HgHfN2 (P3m1)

HgHfN2 was derived from ZnHfN2 (P3m1) by replacing Zn by Hg.

Method
The geometry is from HSE06 (our DFT code, 420 eV cutoff) under symmetry constraints. Single-point runs followed with RPA@r2SCAN (VASP). Values from r2SCAN (our DFT code) follow a separate relaxation.

Computing times, on virtual CPUs of a shared AMD EPYC server
Method | k-points | One run
HSE06 (our DFT code) | 10×10×6 | 37 s on 4 CPUs
r2SCAN (our DFT code) | 11×11×6 | 33 s on 1 CPU
SCAN+rVV10 (VASP) | 11×11×6 | not given
r2SCAN+D3(BJ)-ATM (our DFT code) | 11×11×6 | 26 s on 1 CPU
B3PW91 (VASP) | 5×5×3 | not given
RPA@r2SCAN (VASP) | n/a | not given
One run is the wall time to compute the 4-atom cell from scratch, at fixed geometry with those k-points, plus any analysis of its bands, orbitals and charges, which differs between methods. Semilocal runs correct the energies, forces and stresses of B3PW91 (VASP) for a coarse k-mesh, and a single run's time leaves them out. The RPA's time for a cell covers about twenty starts of its program, on the primitive cell and several k-meshes, which count as one run.

A machine-learned potential finds that this structure, once disturbed, distorts and gains at least 144 meV per atom. Spin-orbit coupling is left out of the properties listed below, though the crystal holds Hg. The RPA's numerical error is about 5 meV per atom in a crystal with a clear gap and 15 in one without, or at times three times that, so it doesn't resolve smaller differences.

Properties
Band gap (eV): HSE06 gives 1.37, r2SCAN gives 0.55
Formation energy (eV/atom): HSE06 gives −0.516, r2SCAN gives −0.638, RPA@r2SCAN gives −0.555
Volume per atom (Å³): HSE06 gives 13.96, r2SCAN gives 14.04
Harmonic-mean electron mass (m_e): r2SCAN gives 0.139
Harmonic-mean hole mass (m_e): r2SCAN gives 0.28

In HSE06 the gap is direct. In our DFT code, PBEsol gives a formation energy of −0.582 eV/atom (while in VASP it gives −0.644 eV/atom). Local-orbital vdW-DF-C09 in the program SIESTA disagrees on the formation energy, giving −0.968 eV/atom.

Stability
At 0 K, HSE06 finds a vibration that is very soft or unstable.

Structure
The crystal is trigonal (P3m1). Its primitive cell in fractional coordinates:
a, b, c = 3.326, 3.326, 5.828 Å; α, β, γ = 90°, 90°, 120°
N 0 0 0.616
N 0.6667 0.3333 0.2418
Hg 0 0 0.9771
Hf 0.3333 0.6667 0.4448

Hf has 6 N at 2.16 to 2.26 Å; Hg has 4 N at 2.10 to 2.46 Å.